Relaxed structures: TiNbMo2O6

Hydrostatic pressure was applied to TiNbMo2O6. The atoms and the lattice relaxed at each pressure.

TiNbMo2O6 (R3), at 2.5 GPa, spin-polarized, relaxed in r2SCAN (VASP):
{"group": "R3", "cell": {"a": 4.96, "c": 15.438}, "sites": [["Mo", "3a", 0, 0, 0.3115], ["Mo", "3a", 0, 0, 0.8107], ["Nb", "3a", 0, 0, 0.4885], ["O", "9b", 0.0039, 0.3246, 0.0627], ["O", "9b", 0.0146, 0.6702, 0.5705], ["Ti", "3a", 0, 0, 0.9906]]}

TiNbMo2O6 (R3), at 2.5 GPa, spin-polarized, relaxed in PBEsol (VASP) (doubtful):
{"group": "R3", "cell": {"a": 4.801, "c": 15.827}, "sites": [["Mo", "3a", 0, 0, 0.3136], ["Mo", "3a", 0, 0, 0.8127], ["Nb", "3a", 0, 0, 0.4878], ["O", "9b", 0.0003, 0.3336, 0.3976], ["O", "9b", 0.004, 0.661, 0.5684], ["Ti", "3a", 0, 0, 0.9885]]}

TiNbMo2O6 (R3), at 5 GPa, spin-polarized, relaxed in r2SCAN (VASP):
{"group": "R3", "cell": {"a": 4.924, "c": 15.48}, "sites": [["Mo", "3a", 0, 0, 0.3118], ["Mo", "3a", 0, 0, 0.811], ["Nb", "3a", 0, 0, 0.4884], ["O", "9b", 0.0029, 0.3244, 0.0627], ["O", "9b", 0.0129, 0.6696, 0.5704], ["Ti", "3a", 0, 0, 0.9902]]}

TiNbMo2O6 (R3), at 5 GPa, spin-polarized, relaxed in PBEsol (VASP) (doubtful):
{"group": "R3", "cell": {"a": 4.781, "c": 15.81}, "sites": [["Mo", "3a", 0, 0, 0.3138], ["Mo", "3a", 0, 0, 0.8128], ["Nb", "3a", 0, 0, 0.4876], ["O", "9b", 0.0006, 0.3325, 0.7309], ["O", "9b", 0.0035, 0.6614, 0.5685], ["Ti", "3a", 0, 0, 0.9883]]}

TiNbMo2O6 (R3), at 10 GPa, spin-polarized, relaxed in r2SCAN (VASP):
{"group": "R3", "cell": {"a": 4.86, "c": 15.538}, "sites": [["Mo", "3a", 0, 0, 0.1885], ["Mo", "3a", 0, 0, 0.6877], ["Nb", "3a", 0, 0, 0.5119], ["O", "9b", 0.0019, 0.6769, 0.0963], ["O", "9b", 0.0101, 0.3424, 0.6039], ["Ti", "3a", 0, 0, 0.0104]]}

TiNbMo2O6 (R3), at 10 GPa, spin-polarized, relaxed in PBEsol (VASP) (doubtful):
{"group": "R3", "cell": {"a": 4.742, "c": 15.777}, "sites": [["Mo", "3a", 0, 0, 0.314], ["Mo", "3a", 0, 0, 0.8131], ["Nb", "3a", 0, 0, 0.4874], ["O", "9b", 0.0011, 0.3364, 0.3976], ["O", "9b", 0.0023, 0.6616, 0.5685], ["Ti", "3a", 0, 0, 0.988]]}
